Relaxed structures from a DFT study of Ge (Fd-3m) with Te on 1.85% of the Ge sites (8.1×10²⁰ cm⁻³); periodic array of neutral dopants, at the undoped r2SCAN lattice

They can include metastable forms, forms that only their symmetry keeps from distorting, and reference structures, such as a clean host or a free molecule. Many lattices were held, and may come from another functional.

A doped cell (Ge53Te), relaxed in r2SCAN on the undoped crystal's lattice:
{"group": "F-43m", "cell": {"a": 17.029}, "sites": [["Ge", "4a", 0, 0, 0], ["Ge", "16e", 0.0831, 0.0831, 0.9169], ["Ge", "16e", 0.0836, 0.0836, 0.5836], ["Ge", "16e", 0.1582, 0.1582, 0.3418], ["Ge", "16e", 0.1667, 0.1667, 0.6667], ["Ge", "24f", 0, 0, 0.334], ["Ge", "24g", 0.0839, 0.25, 0.75], ["Ge", "48h", 0.0009, 0.1669, 0.8331], ["Ge", "48h", 0.0816, 0.0816, 0.2482], ["Te", "4c", 0.25, 0.25, 0.25]]}
